Rh2AgAu3Zn6 (I4mm)

This crystal was built from RhAu2Zn3 (P4/mmm) by replacing 25% of the Au by Ag in an ordered pattern.

The geometry is from r2SCAN (500 eV cutoff) under symmetry constraints. Values from the hybrid HSE03 and the machine-learned potential PET-OMAD-S follow a separate relaxation.

Computing times, on virtual CPUs of a shared AMD EPYC server
Method | k-points | One run
r2SCAN | 7×7×7 | 2.1 min on 1 CPU
r2SCAN+SOC | 7×7×7 | 2.8 min on 2 CPUs
HSE03 | 7×7×7 | 54 s on 16 CPUs
PET-OMAD-S | n/a | under 1 s on 1 CPU
One run is the wall time to compute the 12-atom cell from scratch, at fixed geometry with those k-points, plus any analysis of its bands, orbitals and charges, which differs between methods.

HSE03 tends to make a metal's bands too wide and its moments too large, so a GGA is often nearer to measurement. HSE03 is the screened hybrid HSE with about the range that was first printed for it, which is shorter than HSE06's. The density of states is a broadened average over interpolated bands, and can be 20% or more from the value at the Fermi level itself.

Property | Method and value
Formation energy (eV/atom) | r2SCAN gives −0.298, PET-OMAD-S gives −0.296
Volume per atom (Å³) | r2SCAN gives 14.82, HSE03 gives 15.12, PET-OMAD-S gives 14.50
Bulk modulus (GPa) | r2SCAN gives 140, PET-OMAD-S gives 139
Density of states within 0.4 eV of E_F (states/eV per atom) | r2SCAN gives 0.25, HSE03 gives 0.22
Shear modulus (GPa) | r2SCAN gives 40, PET-OMAD-S gives 39

It has no band gap in r2SCAN. It has none in HSE03 either.

At 0 K, PBEsol in a DFT program finds no imaginary vibration at the zone centre. Its r2SCAN energy of mixing from RhAu2Zn3 and RhAg2Zn3 in the P4/mmm structure is −9 meV/atom.

data_Rh2AgAu3Zn6
_symmetry_space_group_name_H-M 'I4mm'
_symmetry_Int_Tables_number 107
_cell_length_a 4.241
_cell_length_b 4.241
_cell_length_c 19.783
_cell_angle_alpha 90
_cell_angle_beta 90
_cell_angle_gamma 90
loop_
_atom_site_label
_atom_site_fract_x
_atom_site_fract_y
_atom_site_fract_z
Zn1 0 0.5 0.2502
Zn2 0 0.5 0.0734
Zn3 0 0.5 0.4265
Rh1 0 0 0.0003
Rh2 0 0 0.4999
Ag1 0 0 0.1603
Au1 0 0 0.6624
Au2 0 0 0.336
Au3 0 0 0.8409